Relaxed structures: GdFe5

One point defect at a time was put into GdFe5: Fe vacancy (6-fold site); Fe vacancy (8-fold site). The perfect cell has 36 atoms. Its lattice was held, and the atoms relaxed.

GdFe5 (P6/mmm), spin-polarized, relaxed in PBEsol:
{"group": "P6/mmm", "cell": {"a": 4.912, "c": 3.886}, "sites": [["Fe", "2c", "1/3", "2/3", 0], ["Fe", "3g", 0, 0.5, 0.5], ["Gd", "1a", 0, 0, 0]]}

A neutral Fe vacancy (6-fold site) in GdFe5 (P6/mmm), 36-atom cell, spin-polarized, relaxed in PBEsol:
{"group": "R32", "cell": {"a": 8.508, "c": 23.317}, "sites": [["Fe", "3b", 0, 0, 0.5], ["Fe", "6c", 0, 0, 0.1643], ["Fe", "6c", 0, 0, 0.3331], ["Fe", "9d", 0, 0.3541, 0], ["Fe", "9e", 0, 0.3313, 0.5], ["Fe", "18f", 0.0007, 0.166, 0.9191], ["Fe", "18f", 0.003, 0.1669, 0.2497], ["Fe", "18f", 0.003, 0.1677, 0.4165], ["Gd", "9d", 0, 0.6834, 0], ["Gd", "9e", 0, 0.6654, 0.5]]}

A neutral Fe vacancy (8-fold site) in GdFe5 (P6/mmm), 36-atom cell, spin-polarized, relaxed in PBEsol:
{"group": "C2/m", "cell": {"a": 14.735, "b": 8.508, "c": 9.194, "beta": 122.29}, "sites": [["Fe", "2b", 0, 0.5, 0], ["Fe", "4e", 0.25, 0.25, 0], ["Fe", "4f", 0.25, 0.25, 0.5], ["Fe", "4i", 0.1655, 0, 0.9969], ["Fe", "4i", 0.1683, 0.5, 0.5004], ["Fe", "8j", 0.0825, 0.2521, 0.5003], ["Fe", "8j", 0.0826, 0.1739, 0.7478], ["Fe", "8j", 0.083, 0.2503, 0.998], ["Fe", "8j", 0.0845, 0.3339, 0.25], ["Fe", "8j", 0.2484, 0.1655, 0.2484], ["Gd", "4i", 0.0815, 0, 0.2481], ["Gd", "4i", 0.0837, 0.5, 0.7507], ["Gd", "4i", 0.2489, 0, 0.7509]]}
